Monoclinic Tl3Al3Se4Te2 from first principles

This crystal was derived from In3Ga3Se4Te2 (Cm; itself made from InSe by substitution) by replacing In by Tl, then replacing Ga by Al.

Method
r2SCAN+D3(BJ): meta-GGA DFT (our DFT code), gave the structure
G0W0@HSE06: many-body GW (VASP), at the r2SCAN+D3(BJ) geometry

Computing times, on virtual CPUs of a shared Intel Xeon server
Method | k-points | One run
r2SCAN+D3(BJ) (our DFT code) | 7×7×7 | 4 min on 16 CPUs
r2SCAN+D3(BJ) (VASP) | 7×7×7 | not given
HSE06+D3(BJ) (our DFT code) | 4×4×4 | 5 min on 4 CPUs
PBEsol0 (our DFT code) | 4×4×4 | 5.8 min on 4 CPUs
G0W0@HSE06 (VASP) | 2×2×2 | not given
evGW@r2SCAN (VASP) | 2×2×2 | not given
One run is the wall time to compute the 12-atom cell from scratch, at fixed geometry with those k-points, plus any analysis of its bands, orbitals and charges, which differs between methods.

The G0W0@HSE06 gap is rough, as its basis and k-mesh aren't fully converged. Spin-orbit coupling is left out of the properties listed below, though the crystal holds Te and Tl.

Structure
data_Tl3Al3Se4Te2
_symmetry_space_group_name_H-M 'Cm'
_symmetry_Int_Tables_number 8
_cell_length_a 17.159
_cell_length_b 4.039
_cell_length_c 12.581
_cell_angle_alpha 90
_cell_angle_beta 124.22
_cell_angle_gamma 90
loop_
_atom_site_label
_atom_site_fract_x
_atom_site_fract_y
_atom_site_fract_z
Al1 0.5339 0 0.3908
Al2 0.6635 0 0.3471
Al3 0.3477 0 0.6648
Se1 0.8306 0 0.5409
Se2 0.5736 0 0.606
Se3 0.5018 0 0.854
Se4 0.2126 0 0.922
Tl1 0.8346 0 0.0324
Tl2 0.9791 0 0.9859
Tl3 0.2056 0 0.6956
Te1 0.1749 0 0.2184
Te2 0.9113 0 0.2998

Properties
Property | r2SCAN+D3(BJ) | G0W0@HSE06
Band gap (eV) | 0.20 | 0.81
Formation energy (eV/atom) | −0.445 | n/a
Volume per atom (Å³) | 30.04 | n/a

The r2SCAN+D3(BJ) gap is so narrow that the bands may be crossed or inverted. evGW@r2SCAN tends to overestimate gaps. The self-consistent evGW@r2SCAN in the program VASP gives a band gap of 0.69 eV. The machine-learned potential PET-OMAD-S+D3(BJ) disagrees on the formation energy, giving −0.261 eV/atom.

Stability
At 0 K, the machine-learned potential PET-OMAD-S+D3(BJ) finds no imaginary vibration in a supercell of 24 atoms.